Crystal record: HfTaZrSi6 (P2)

This crystal was built from HfTaVSi6 (P2; itself made from TaSi2 by substitution) by replacing V by Zr.

r2SCAN: meta-GGA DFT, gave the structure
HSE06: hybrid DFT, relaxed for itself

Computing times, on virtual CPUs of a shared AMD EPYC server
Method | k-points | One run
r2SCAN | 8×5×8 | 2 min on 1 CPU
r2SCAN+D3(BJ) | 8×5×8 | 72 s on 1 CPU
HSE06 | 8×5×8 | 88 s on 6 CPUs
One run is the wall time to compute the 9-atom cell from scratch, at fixed geometry with those k-points, plus any analysis of its bands, orbitals and charges, which differs between methods.

The resistivity is only the part that phonons cause in a perfect, ordered crystal, by the Boltzmann equation with harmonic phonons and no thermal expansion. In tests, half of 74 compounds measured 1.1 to 2 times r2SCAN's value, or 1.2 to 2.1 times PBEsol's, in part from their defects. A quarter measured more, carbides often several times as much, and a few about a third less than was computed. Spin-orbit coupling is left out, and can matter with Hf or Ta: in tests with Ta, W, Re, Ir and Pt, leaving it out put the resistivity 4 to 36% low. The mean over directions is the inverse of the mean conductivity, and is near a polycrystal's value. HSE06 tends to make a metal's bands too wide and its moments too large, so a GGA is often nearer to measurement.

Formation energy (eV/atom): r2SCAN gives −0.477, HSE06 gives −0.538
Volume per atom (Å³): r2SCAN gives 15.59, HSE06 gives 15.53
Resistivity from phonons at 300 K (mean over directions), in μΩ cm: r2SCAN gives 14.8

It has no band gap in r2SCAN, and the states at the Fermi level are mainly Si p, Zr d, Hf d and Ta d. It has none in HSE06 either.

At 0 K, r2SCAN finds no imaginary vibration in a supercell of 162 atoms.

The crystal is monoclinic (P2). Its primitive cell in extended XYZ format, in Å:
9
Lattice="4.9025 0 -0.02 0 6.7567 0 -2.4684 0 4.2461" pbc="T T T"
Si 2.427 0.032 2.899
Si 1.289 4.478 3.558
Si -1.277 2.247 3.558
Si 0.007 0.032 1.327
Si 1.145 4.478 0.668
Si 3.711 2.247 0.668
Zr -1.234 4.505 2.123
Hf 2.451 0.001 -0.01
Ta 1.217 2.249 2.113